Computed properties of RuMoN2 (R-3m)

This crystal was modelled from ZrMoN2 (R-3m; itself made from NbN by substitution) by replacing Zr by Ru.

How was it computed?
PBE: plane-wave DFT (our DFT code), gave the structure
PET-MAD-S 1.6: machine-learned potential, relaxed for itself

Computing times, on virtual CPUs of a shared Intel Xeon (Granite Rapids) server
Method | k-points | One run
PBE (our DFT code) | 14×14×14 | 42 s on 1 CPU
r2SCAN (VASP) | 14×14×14 | not given
PET-MAD-S 1.6 | n/a | under 1 s on 1 CPU
One run is the wall time to compute the 4-atom cell from scratch, at fixed geometry with those k-points, plus any analysis of its bands, orbitals and charges, which differs between methods.

A machine-learned potential finds that this structure, once disturbed, distorts and gains at least 218 meV per atom. The density of states is a broadened average over interpolated bands, and can be 20% or more from the value at the Fermi level itself. The Fermi velocity is from interpolated bands, which at times puts it 10 to 20% too low.

Where are the atoms?
data_RuMoN2
_symmetry_space_group_name_H-M 'R-3m'
_symmetry_Int_Tables_number 166
_cell_length_a 3.195
_cell_length_b 3.195
_cell_length_c 13.505
_cell_angle_alpha 90
_cell_angle_beta 90
_cell_angle_gamma 120
loop_
_atom_site_label
_atom_site_fract_x
_atom_site_fract_y
_atom_site_fract_z
N1 0 0 0.2471
Ru1 0 0 0.5
Mo1 0 0 0

What is known of its stability?
At 0 K, PBE finds it unstable, with imaginary vibration at the zone centre (down to 189i cm⁻¹). In PBE it is unstable against its elements.

What does the calculation predict?
Formation energy (eV/atom): PBE gives 0.367, PET-MAD-S 1.6 gives 0.241
Volume per atom (Å³): PBE gives 9.95, PET-MAD-S 1.6 gives 9.83
Bulk modulus (GPa): PBE gives 322, PET-MAD-S 1.6 gives 283
Density of states at E_F (states/eV per atom): PBE gives 0.73
Shear modulus (GPa): PBE gives 76, PET-MAD-S 1.6 gives 101
Debye temperature from elasticity (K): PBE gives 446, PET-MAD-S 1.6 gives 509
Highest phonon at Γ (cm⁻¹): PBE gives 473, PET-MAD-S 1.6 gives 731
Mean Fermi velocity (10⁵ m/s): PBE gives 4.5

It has no band gap in PBE, and the states at the Fermi level are mainly Mo d and Ru d.